AgFeZrO4 (Pnma)

The starting structure is that of NaFeTiO4 (Pnma), with Na replaced by Ag, and Ti replaced by Zr.

VASP relaxed the atoms and the lattice in PBE+U, with PBE PAW potentials (O, Fe_pv, Zr_sv, Ag), a 520 eV cutoff, Gaussian smearing of 0.05 eV, U = 5.3 eV on Fe d and 2×7×2 k-points along the computed cell's own vectors. r2SCAN was run once at that geometry, with no U, from the same starting spins. The spins are collinear and spin–orbit coupling is left out, so no moment has an orbital part. An atom's moment is the part within a sphere round it, so the atoms' moments needn't add up to the cell's. In a test, such moments on V to Ni lay typically 0.2 to 0.4 μB from measured ordered moments. In a test, a search of spin orders like the one below ended with antiparallel spins for three in four known antiferromagnets, and with parallel ones for seven in eight ferromagnets.

Computing times, on virtual CPUs of a shared Intel Xeon server
Method | k-points | Work | Runs | Total CPU time
PBE+U (VASP) | 2×7×2 | 1 cell of 28 atoms, relaxed | 6 | 4 h
r2SCAN (VASP) | 2×7×2 | 1 cell of 28 atoms, fixed geometry | 1 | 97 min
A total includes any relaxation, mostly from another method's geometry, and further runs for band edges, spin states, other properties or references, whose cells and meshes can differ.

A machine-learned potential finds that the relaxed structure, once disturbed, distorts and gains about 15 meV per atom or more. The PBE+U formation energy is against the pure elements, each relaxed by the same method but with no U on Fe. It includes the fitted corrections of Wang et al. (2021) that the Materials Project uses: −0.687 eV for each O and −2.256 eV for each Fe. In a test on known compounds, such values lay typically 0.05 eV per atom from measured enthalpies, and over 0.18 in one case of ten. It doesn't show whether the crystal is stable against other compounds.

Property | Method and value
Net spin moment of the 28-atom cell | PBE+U gives 0.00 μB, r2SCAN gives 0.00 μB
Formation energy | PBE+U gives −2.273 eV/atom
Volume | PBE+U gives 12.86 Å³ per atom

In PBE+U the state given has antiparallel spins that cancel, and a gap at the computed k-points. Its spins started with sizes of 5 μB on Fe. The crystal was first relaxed from a start with parallel spins, and two other patterns of signs were then tried at that geometry. The lower lay 10 meV per atom of Fe below the first state, so it was relaxed in its turn and is the one given. The first had parallel spins, with a net moment of 20.00 μB for this cell. So small a difference leaves the true order open. The relaxation kept the symmetry of the atoms and their starting spins. Any distortions of under 0.02 Å were then averaged out.

The crystal is orthorhombic (Pnma). Its 28-atom cell in fractional coordinates:
a, b, c = 9.744, 3.182, 11.614 Å; α, β, γ = 90°, 90°, 90°
O 0.6195 0.75 0.3131
O 0.3736 0.75 0.9141
O 0.6005 0.25 0.542
O 0.1264 0.25 0.4141
O 0.357 0.25 0.2716
O 0.643 0.75 0.7284
O 0.1195 0.75 0.1869
O 0.8805 0.25 0.8131
O 0.8995 0.75 0.042
O 0.3805 0.25 0.6869
O 0.1005 0.25 0.958
O 0.6264 0.25 0.0859
O 0.3995 0.75 0.458
O 0.857 0.25 0.2284
O 0.8736 0.75 0.5859
O 0.143 0.75 0.7716
Fe 0.4806 0.75 0.6166
Fe 0.0194 0.25 0.1166
Fe 0.9806 0.75 0.8834
Fe 0.5194 0.25 0.3834
Zr 0.2286 0.75 0.3411
Zr 0.2714 0.25 0.8411
Zr 0.7714 0.25 0.6589
Zr 0.7286 0.75 0.1589
Ag 0.8813 0.75 0.3942
Ag 0.6187 0.25 0.8942
Ag 0.1187 0.25 0.6058
Ag 0.3813 0.75 0.1058

Spin moments in μB, in the same order of atoms:
PBE+U: −0.15 0.00 0.06 0.00 −0.08 0.08 0.15 −0.15 0.06 0.15 −0.06 0.00 −0.06 0.08 0.00 −0.08 4.30 4.30 −4.30 −4.30 0.02 0.02 −0.02 −0.02 0.00 0.00 0.00 0.00
r2SCAN: −0.21 0.00 0.06 0.00 −0.10 0.10 0.21 −0.21 0.06 0.21 −0.06 0.00 −0.06 0.10 0.00 −0.10 4.13 4.13 −4.13 −4.13 0.03 0.03 −0.03 −0.03 0.00 0.00 0.00 0.00